Relaxed structures: Ta3Sn

Superlattices of Ta3Sn and Ta3Sb were built with (111) interfaces. Each has n planes of Sn and then n of Sb, and n was varied. Each stands free: its atoms and lattice relaxed, so the two kinds of layer share one in-plane lattice. The two pure crystals are given unstrained, in the same structure.

Ta3Sb (Pm-3n), relaxed in LDA (VASP):
{"group": "Pm-3n", "cell": {"a": 5.213}, "sites": [["Sb", "2a", 0, 0, 0], ["Ta", "6c", 0, 0.5, 0.25]]}
